Relaxed structures: Au2Zn2Al

The outermost plane of Au on both faces of a (010) film of Au2Zn2Al was replaced by Ni, Cu or Pd. The film has 20 atoms in its cell. They relaxed, at the in-plane lattice that an earlier step gave it.

A (010) film of Au2Zn2Al, about 14 Å thick (on the ordered crystal's own axes), relaxed in PBEsol:
20
Lattice="5.2803 0 0 0 4.3761 0 0 0 26.1295" pbc="T T F"
Au 2.98 0 6.769
Zn 0.334 0 7.266
Al 2.211 2.188 7.702
Au 5.182 2.188 8.83
Zn 3.654 0 9.297
Zn 0.937 0 10.109
Au 2.549 2.188 10.342
Al 4.914 2.188 11.475
Zn 2.885 0 11.939
Au 0.225 0 12.7
Au 2.865 2.188 13.429
Zn 0.244 2.188 14.19
Al 2.274 0 14.654
Au 5.189 0 15.787
Zn 3.577 2.188 16.02
Zn 1.014 2.188 16.833
Au 2.542 0 17.3
Al 4.851 0 18.428
Zn 2.974 2.188 18.863
Au 0.339 2.188 19.361

A (010) film of Au2Zn2Al, about 14 Å thick (on the ordered crystal's own axes), relaxed in r2SCAN:
20
Lattice="5.2803 0 0 0 4.3761 0 0 0 26.1295" pbc="T T F"
Au 2.945 0 6.676
Zn 0.299 0 7.202
Al 2.19 2.188 7.616
Au 5.219 2.188 8.813
Zn 3.657 0 9.214
Zn 0.944 0 10.1
Au 2.579 2.188 10.277
Al 4.885 2.188 11.475
Zn 2.904 0 11.923
Au 0.249 0 12.68
Au 2.889 2.188 13.449
Zn 0.264 2.188 14.206
Al 2.245 0 14.654
Au 5.219 0 15.852
Zn 3.584 2.188 16.029
Zn 1.017 2.188 16.915
Au 2.579 0 17.316
Al 4.83 0 18.514
Zn 2.939 2.188 18.928
Au 0.305 2.188 19.453

A (010) film of Au2Zn2Al, about 14 Å thick (on the ordered crystal's own axes), with Ni for the outermost Au, relaxed in PBEsol (doubtful: the cells may differ in a second way, such as a distortion that only some of them made, so their differences needn't come from the stated change):
20
Lattice="5.2803 0 0 0 4.3761 0 0 0 25.5933" pbc="T T F"
Zn 1.902 0 7.016
Ni 4.341 0 7.467
Au 0.578 2.188 7.48
Al 3.266 2.188 7.789
Zn 0.597 0 9.287
Zn 3.336 0 9.676
Au 1.946 2.188 10.252
Al 4.662 2.188 11.04
Zn 1.302 0 11.775
Au 3.94 0 12.319
Au 1.3 2.188 13.274
Zn 3.942 2.188 13.818
Al 2.022 0 14.553
Au 4.586 0 15.341
Zn 0.696 2.188 15.917
Zn 3.237 2.188 16.307
Al 0.626 0 17.805
Au 3.219 0 18.113
Ni 1.701 2.188 18.127
Zn 4.542 2.188 18.577

A (010) film of Au2Zn2Al, about 14 Å thick (on the ordered crystal's own axes), with Ni for the outermost Au, relaxed in r2SCAN (doubtful: the cells may differ in a second way, such as a distortion that only some of them made, so their differences needn't come from the stated change):
20
Lattice="5.2803 0 0 0 4.3761 0 0 0 25.5933" pbc="T T F"
Zn 1.918 0 6.923
Au 0.588 2.188 7.336
Ni 4.352 0 7.4
Al 3.271 2.188 7.7
Zn 0.613 0 9.22
Zn 3.359 0 9.616
Au 1.962 2.188 10.191
Al 4.695 2.188 11.071
Zn 1.241 0 11.746
Au 3.87 0 12.288
Au 1.229 2.188 13.305
Zn 3.882 2.188 13.847
Al 2.055 0 14.522
Au 4.603 0 15.402
Zn 0.718 2.188 15.977
Zn 3.253 2.188 16.373
Al 0.631 0 17.893
Ni 1.712 2.188 18.194
Au 3.229 0 18.258
Zn 4.559 2.188 18.67

A (010) film of Au2Zn2Al, about 14 Å thick (on the ordered crystal's own axes), with Cu for the outermost Au, relaxed in PBEsol (doubtful: the cells may differ in a second way, such as a distortion that only some of them made, so their differences needn't come from the stated change):
20
Lattice="5.2803 0 0 0 4.3761 0 0 0 25.5933" pbc="T T F"
Zn 1.839 0 6.98
Cu 4.332 0 7.393
Au 0.52 2.188 7.434
Al 3.181 2.188 7.768
Zn 0.561 0 9.329
Zn 3.31 0 9.702
Au 1.911 2.188 10.202
Al 4.637 2.188 10.962
Zn 1.466 0 11.805
Au 4.112 0 12.307
Au 1.472 2.188 13.286
Zn 4.106 2.188 13.788
Al 1.997 0 14.631
Au 4.551 0 15.392
Zn 0.67 2.188 15.891
Zn 3.201 2.188 16.264
Al 0.541 0 17.825
Au 3.161 0 18.159
Cu 1.692 2.188 18.2
Zn 4.479 2.188 18.613

A (010) film of Au2Zn2Al, about 14 Å thick (on the ordered crystal's own axes), with Cu for the outermost Au, relaxed in r2SCAN (doubtful: the cells may differ in a second way, such as a distortion that only some of them made, so their differences needn't come from the stated change):
20
Lattice="5.2803 0 0 0 4.3761 0 0 0 25.5933" pbc="T T F"
Zn 1.87 0 6.868
Cu 4.347 0 7.319
Au 0.538 2.188 7.27
Al 3.188 2.188 7.663
Zn 0.592 0 9.242
Zn 3.352 0 9.65
Au 1.943 2.188 10.132
Al 4.696 2.188 11.016
Zn 1.357 0 11.76
Au 3.987 0 12.298
Au 1.347 2.188 13.295
Zn 3.997 2.188 13.834
Al 2.056 0 14.578
Au 4.583 0 15.462
Zn 0.712 2.188 15.944
Zn 3.232 2.188 16.352
Al 0.548 0 17.93
Au 3.178 0 18.323
Cu 1.706 2.188 18.274
Zn 4.51 2.188 18.725

A (010) film of Au2Zn2Al, about 14 Å thick (on the ordered crystal's own axes), with Pd for the outermost Au, relaxed in PBEsol (doubtful: the cells may differ in a second way, such as a distortion that only some of them made, so their differences needn't come from the stated change):
20
Lattice="5.2803 0 0 0 4.3761 0 0 0 25.5933" pbc="T T F"
Zn 1.805 0 6.841
Pd 4.293 0 7.328
Au 0.642 2.188 7.456
Al 3.219 2.188 7.801
Zn 0.646 0 9.26
Zn 3.364 0 9.722
Au 1.956 2.188 10.236
Al 4.675 2.188 11.05
Zn 1.314 0 11.763
Au 3.957 0 12.343
Au 1.317 2.188 13.25
Zn 3.954 2.188 13.831
Al 2.035 0 14.543
Au 4.596 0 15.358
Zn 0.724 2.188 15.872
Zn 3.286 2.188 16.333
Al 0.579 0 17.792
Au 3.282 0 18.137
Pd 1.653 2.188 18.266
Zn 4.445 2.188 18.752

A (010) film of Au2Zn2Al, about 14 Å thick (on the ordered crystal's own axes), with Pd for the outermost Au, relaxed in r2SCAN (doubtful: the cells may differ in a second way, such as a distortion that only some of them made, so their differences needn't come from the stated change):
20
Lattice="5.2803 0 0 0 4.3761 0 0 0 25.5933" pbc="T T F"
Zn 1.818 0 6.712
Pd 4.292 0 7.269
Au 0.649 2.188 7.277
Al 3.205 2.188 7.723
Zn 0.668 0 9.185
Zn 3.391 0 9.684
Au 1.967 2.188 10.165
Al 4.704 2.188 11.072
Zn 1.271 0 11.724
Au 3.906 0 12.328
Au 1.266 2.188 13.265
Zn 3.911 2.188 13.869
Al 2.063 0 14.522
Au 4.607 0 15.429
Zn 0.751 2.188 15.909
Zn 3.309 2.188 16.409
Al 0.565 0 17.87
Au 3.289 0 18.316
Pd 1.651 2.188 18.324
Zn 4.458 2.188 18.882
